Relaxed structures: Zn4TeSe3

In Zn4TeSe3, one Zn atom in 16 was replaced by Li or In. All runs used one cell of 32 atoms, in which the atoms and the lattice relaxed.

Li substituting for Zn in Zn4TeSe3 (P-43m), 1 in 16, relaxed in PBE (VASP):
{"group": "R3m", "cell": {"a": 16.572, "c": 10.087}, "sites": [["Li", "3a", 0, 0, 0.0246], ["Se", "9b", 0.0829, 0.1657, 0.4148], ["Se", "9b", 0.1706, 0.0853, 0.0814], ["Se", "18c", 0.0847, 0.4171, 0.416], ["Te", "3a", 0, 0, 0.7585], ["Te", "9b", 0.0015, 0.5007, 0.749], ["Zn", "9b", 0.0006, 0.5003, 0.0089], ["Zn", "9b", 0.0844, 0.1687, 0.6635], ["Zn", "9b", 0.1628, 0.0814, 0.3263], ["Zn", "18c", 0.087, 0.4122, 0.6649]]}

In substituting for Zn in Zn4TeSe3 (P-43m), 1 in 16, spin-polarized, relaxed in PBE (VASP):
{"group": "R3m", "cell": {"a": 16.75, "c": 10.149}, "sites": [["In", "3a", 0, 0, 0.03], ["Se", "9b", 0.0829, 0.1658, 0.4149], ["Se", "9b", 0.1855, 0.0928, 0.0871], ["Se", "18c", 0.0859, 0.4168, 0.4146], ["Te", "3a", 0, 0, 0.7447], ["Te", "9b", 0.0026, 0.5013, 0.7495], ["Zn", "9b", 0.0015, 0.5008, 0.0083], ["Zn", "9b", 0.0864, 0.1728, 0.6625], ["Zn", "9b", 0.1637, 0.0818, 0.3344], ["Zn", "18c", 0.0811, 0.4085, 0.6613]]}
